Tetragonal AlNbO4 from first principles

AlNbO4 was derived from GaVO4 (P21212; itself made from GeO2 by substitution) by replacing Ga by Al, then replacing V by Nb.

The geometry is from PBEsol (GPAW, 800 eV cutoff) under symmetry constraints. Single-point runs followed with the hybrid HSE06 (VASP) and r2SCAN (VASP). Values from the machine-learned potential PET-OMat-S follow a separate relaxation.

Computing times, on virtual CPUs of a shared server
Method | k-points | One run
PBEsol (GPAW) | 5×5×4 | 2 min on 2 CPUs
r2SCAN (VASP) | 5×5×4 | not given
HSE06 (VASP) | 3×3×2 | not given
PET-OMat-S | n/a | under 1 s on 1 CPU
One run is the wall time to compute the 12-atom cell from scratch, at fixed geometry with those k-points, plus any analysis of its bands, orbitals and charges, which differs between methods.

A machine-learned potential finds that this structure, once disturbed, distorts and gains at least 51 meV per atom.

The crystal is tetragonal, P-421m (No. 113), with a = 4.702 Å, c = 5.723 Å. Its sites are O 4e (0.213, 0.287, 0.633), 4e (0.203, 0.297, 0.130); Nb 2c (0, 1/2, 0.403); Al 2a (0, 0, 0). Nb has 6 O at 1.92 to 2.06 Å; Al has 4 O at 1.85 Å.

Property | Method and value
Band gap (eV) | PBEsol gives 2.68, HSE06 gives 4.25, r2SCAN gives 3.08
Formation energy (eV/atom) | PBEsol gives −2.760
Volume per atom (Å³) | PBEsol gives 10.54, PET-OMat-S gives 11.12
Harmonic-mean electron mass (m_e) | PBEsol gives 2.347

In PBEsol the gap is indirect; the valence edge is mainly O p; the conduction edge is mainly Nb d.

A sample of this composition has been made, with a cell that fits C2/m (Powder Diffraction, 1991).

At 0 K, PET-OMat-S finds it unstable, with imaginary vibration at the zone centre (down to 126i cm⁻¹).